Relaxed structures: BeNi3Al2

One point defect at a time was put into BeNi3Al2: Be-on-Ni antisite (12-fold site); Al-on-Ni antisite (12-fold site). The perfect cell has 24 atoms. Its lattice was held, and the atoms relaxed.

A neutral Be-on-Ni antisite (12-fold site) in BeNi3Al2 (Cmmm), 24-atom cell, relaxed in PBE (VASP):
24
Lattice="4.0164 0 5.5446 -4.0164 0 5.5446 2.0082 -6.0032 2.7723" pbc="T T T"
Ni 0 -0.017 2.772
Al 2.016 -4 4.149
Al 0.01 -2.049 4.154
Be 2.008 -0.023 4.163
Ni 0.015 -4.179 5.508
Ni 2.008 -1.843 5.545
Be -2.008 -1.588 5.545
Ni -3.93 -0.049 5.544
Ni -0.086 -0.049 5.546
Ni 4.001 -4.179 5.581
Be -0.001 -5.947 6.864
Al -2.001 -3.983 6.921
Al 2 -4 6.94
Al 0.01 -2.044 6.931
Al 4.006 -2.049 6.935
Be 2.008 -0.023 6.927
Ni 0 -4.181 8.317
Ni 4.016 -4.209 8.317
Ni -2.007 -1.821 8.277
Ni 0 -0.006 8.317
Ni 2.007 -1.821 8.356
Al 2.001 -3.983 9.713
Al -0.01 -2.044 9.703
Be 0.001 -5.947 9.77

A neutral Al-on-Ni antisite (12-fold site) in BeNi3Al2 (Cmmm), 24-atom cell, relaxed in PBE (VASP):
24
Lattice="4.0164 0 5.5446 -4.0164 0 5.5446 2.0082 -6.0032 2.7723" pbc="T T T"
Ni 0 -0.018 2.772
Al 2.023 -4.03 4.143
Al 0.123 -2.063 4.1
Be 2.012 -0.032 4.12
Ni 0.017 -4.111 5.476
Ni 2.008 -1.84 5.545
Al -2.008 -1.623 5.545
Ni -0.022 -0.068 5.541
Ni 3.999 -4.111 5.614
Be -0.005 -5.837 6.766
Al -1.994 -4.028 6.941
Al 1.993 -4.03 6.946
Al 0.118 -2.068 6.98
Al 3.894 -2.063 6.989
Be 2.004 -0.032 6.969
Ni -2.006 -1.8 8.142
Ni 0 -4.233 8.317
Ni 4.016 -4.235 8.317
Ni 0 -0.012 8.317
Ni 2.006 -1.8 8.492
Al 1.994 -4.028 9.693
Al -0.118 -2.068 9.654
Be 0.005 -5.837 9.868
Ni 0.022 -0.068 11.093
